Relaxed structures: Hg2SSe

Films of Hg2SSe with (110) faces were cut to different thicknesses. Each has the bulk's composition, and bare surfaces. Indices refer to the conventional cell of the ordered crystal (Pmc21). On the hexagonal axes of the simpler crystal in which S and Se aren't told apart, (110) is of the type {10-10}. The in-plane lattice was held at the bulk's, and all atoms relaxed.

The (110) surface of Hg2SSe (Pmc21), 3.7 Å film, relaxed in PBEsol (Quantum ESPRESSO):
8
Lattice="6.9452 0 0 0 8.5018 0 0 0 14.2892" pbc="T T F"
Se 4.515 6.397 6.146
S 4.493 2.11 6.333
Hg 3.258 0.033 6.947
Hg 3.334 4.228 6.958
Hg 6.73 2.09 7.342
Hg 6.806 6.396 7.331
S 1.02 0.013 7.957
Se 1.042 4.228 8.143

The (110) surface of Hg2SSe (Pmc21), 7.4 Å film, relaxed in PBEsol (Quantum ESPRESSO):
16
Lattice="6.9452 0 0 0 8.5018 0 0 0 17.9723" pbc="T T F"
Se 4.321 6.399 6.213
S 4.336 2.115 6.371
Hg 6.601 2.014 7.226
Hg 6.667 6.437 7.203
Hg 3.721 4.241 7.549
Hg 3.609 0.02 7.571
Se 0.975 4.22 7.827
S 0.969 0.001 7.892
Se 4.447 0.026 10.145
S 4.441 4.245 10.08
Hg 0.248 0.004 10.424
Hg 0.137 4.226 10.402
Hg 3.128 2.232 10.746
Hg 3.194 6.31 10.769
S 0.864 2.13 11.602
Se 0.848 6.349 11.759

The (110) surface of Hg2SSe (Pmc21), 11.0 Å film, relaxed in PBEsol (Quantum ESPRESSO):
24
Lattice="6.9452 0 0 0 8.5018 0 0 0 21.6554" pbc="T T F"
Se 4.298 6.309 6.25
S 4.303 2.222 6.395
Hg 6.539 1.876 7.218
Hg 6.655 6.424 7.205
Hg 3.544 0.039 7.328
Se 0.938 4.165 7.755
Hg 3.667 4.262 7.796
S 0.972 8.469 7.91
Se 4.391 0.045 10.011
S 4.414 4.227 10.215
Hg 0.059 4.252 10.254
Hg 0.072 8.481 10.446
Hg 3.544 6.389 11.209
S 0.942 2.142 11.44
Hg 3.532 2.117 11.401
Se 0.918 6.323 11.645
S 4.445 6.401 13.745
Hg 0.194 2.106 13.859
Se 4.411 2.204 13.9
Hg 0.071 6.33 14.327
Hg 3.066 4.493 14.437
Hg 3.182 8.447 14.45
S 0.83 4.147 15.26
Se 0.825 0.059 15.405
